Relaxed structures: Cd5ZnS3Se3

In Cd5ZnS3Se3, every Cd atom was replaced by Mg, Sn or Pb. Each began in the structure of Cd5ZnS3Se3, and the atoms and the lattice relaxed within its symmetry.

Cd5ZnS3Se3 (R3), relaxed in r2SCAN+rVV10+SOC:
{"group": "R3", "cell": {"a": 7.2, "c": 20.483}, "sites": [["Cd", "3a", 0, 0, 0.0011], ["Cd", "3a", 0, 0, 0.3249], ["Cd", "9b", 0.01, 0.3345, 0.5047], ["S", "9b", 0.0053, 0.3162, 0.6282], ["Se", "3a", 0, 0, 0.1295], ["Se", "3a", 0, 0, 0.4535], ["Se", "3a", 0, 0, 0.7838], ["Zn", "3a", 0, 0, 0.6628]]}

Mg5ZnS3Se3 (R3), relaxed in PBEsol:
{"group": "R3", "cell": {"a": 7.054, "c": 19.76}, "sites": [["Mg", "3a", 0, 0, 0.0015], ["Mg", "3a", 0, 0, 0.675], ["Mg", "9b", 0.0071, 0.3359, 0.1628], ["S", "9b", 0.0155, 0.3447, 0.0389], ["Se", "3a", 0, 0, 0.2115], ["Se", "3a", 0, 0, 0.5455], ["Se", "3a", 0, 0, 0.8712], ["Zn", "3a", 0, 0, 0.3362]]}

Mg5ZnS3Se3 (R3), relaxed in r2SCAN+rVV10+SOC:
{"group": "R3", "cell": {"a": 7.047, "c": 19.784}, "sites": [["Mg", "3a", 0, 0, 0.3263], ["Mg", "3a", 0, 0, 0.9983], ["Mg", "9b", 0.0022, 0.3391, 0.1704], ["S", "9b", 0.0034, 0.3232, 0.6274], ["Se", "3a", 0, 0, 0.128], ["Se", "3a", 0, 0, 0.4553], ["Se", "3a", 0, 0, 0.7889], ["Zn", "3a", 0, 0, 0.664]]}

Sn5ZnS3Se3 (R3), unstable to distortion according to a learned potential, relaxed in PBEsol:
{"group": "R3", "cell": {"a": 8.34, "c": 17.654}, "sites": [["S", "9b", 0.0456, 0.3774, 0.0265], ["Se", "3a", 0, 0, 0.1922], ["Se", "3a", 0, 0, 0.5307], ["Se", "3a", 0, 0, 0.8597], ["Sn", "3a", 0, 0, 0.0184], ["Sn", "3a", 0, 0, 0.6866], ["Sn", "9b", 0.0061, 0.3368, 0.1799], ["Zn", "3a", 0, 0, 0.3391]]}

Sn5ZnS3Se3 (R3), unstable to distortion according to a learned potential, relaxed in r2SCAN+rVV10+SOC:
{"group": "R3", "cell": {"a": 8.365, "c": 17.935}, "sites": [["S", "9b", 0.0487, 0.3803, 0.0287], ["Se", "3a", 0, 0, 0.1935], ["Se", "3a", 0, 0, 0.5349], ["Se", "3a", 0, 0, 0.8622], ["Sn", "3a", 0, 0, 0.0155], ["Sn", "3a", 0, 0, 0.6861], ["Sn", "9b", 0.0077, 0.3374, 0.1772], ["Zn", "3a", 0, 0, 0.3362]]}

Pb5ZnS3Se3 (R3), unstable to distortion according to a learned potential, relaxed in PBEsol:
{"group": "R3", "cell": {"a": 8.492, "c": 17.978}, "sites": [["Pb", "3a", 0, 0, 0.0205], ["Pb", "3a", 0, 0, 0.6869], ["Pb", "9b", 0.0051, 0.3363, 0.1832], ["S", "9b", 0.05, 0.3819, 0.023], ["Se", "3a", 0, 0, 0.1928], ["Se", "3a", 0, 0, 0.529], ["Se", "3a", 0, 0, 0.8597], ["Zn", "3a", 0, 0, 0.3385]]}

Pb5ZnS3Se3 (R3), unstable to distortion according to a learned potential, relaxed in r2SCAN+rVV10+SOC:
{"group": "R3", "cell": {"a": 8.482, "c": 18.357}, "sites": [["Pb", "3a", 0, 0, 0.0179], ["Pb", "3a", 0, 0, 0.6877], ["Pb", "9b", 0.0069, 0.3375, 0.178], ["S", "9b", 0.0526, 0.3843, 0.0253], ["Se", "3a", 0, 0, 0.1954], ["Se", "3a", 0, 0, 0.5362], ["Se", "3a", 0, 0, 0.8637], ["Zn", "3a", 0, 0, 0.3354]]}

Sn5ZnS3Se3 (R3), held on the lattice of Cd5ZnS3Se3, relaxed in r2SCAN:
{"group": "R3", "cell": {"a": 7.242, "c": 20.574}, "sites": [["S", "9b", 0.0663, 0.3485, 0.0312], ["Se", "3a", 0, 0, 0.1973], ["Se", "3a", 0, 0, 0.5969], ["Se", "3a", 0, 0, 0.8582], ["Sn", "3a", 0, 0, 0.7166], ["Sn", "3a", 0, 0, 0.9855], ["Sn", "9b", 0.0896, 0.4083, 0.1601], ["Zn", "3a", 0, 0, 0.3174]]}

Sn5ZnS3Se3 (R3), held on the lattice of Cd5ZnS3Se3, relaxed in PBEsol:
{"group": "R3", "cell": {"a": 7.178, "c": 20.412}, "sites": [["S", "9b", 0.0631, 0.3508, 0.031], ["Se", "3a", 0, 0, 0.1971], ["Se", "3a", 0, 0, 0.5967], ["Se", "3a", 0, 0, 0.8577], ["Sn", "3a", 0, 0, 0.718], ["Sn", "3a", 0, 0, 0.9856], ["Sn", "9b", 0.0879, 0.4078, 0.1603], ["Zn", "3a", 0, 0, 0.317]]}

Sn5ZnS3Se3 (R3), held on the lattice of Cd5ZnS3Se3, relaxed in r2SCAN+rVV10+SOC:
{"group": "R3", "cell": {"a": 7.2, "c": 20.483}, "sites": [["S", "9b", 0.0149, 0.4028, 0.3025], ["Se", "3a", 0, 0, 0.1397], ["Se", "3a", 0, 0, 0.4019], ["Se", "3a", 0, 0, 0.8048], ["Sn", "3a", 0, 0, 0.0139], ["Sn", "3a", 0, 0, 0.2819], ["Sn", "9b", 0.0135, 0.2553, 0.5064], ["Zn", "3a", 0, 0, 0.6851]]}
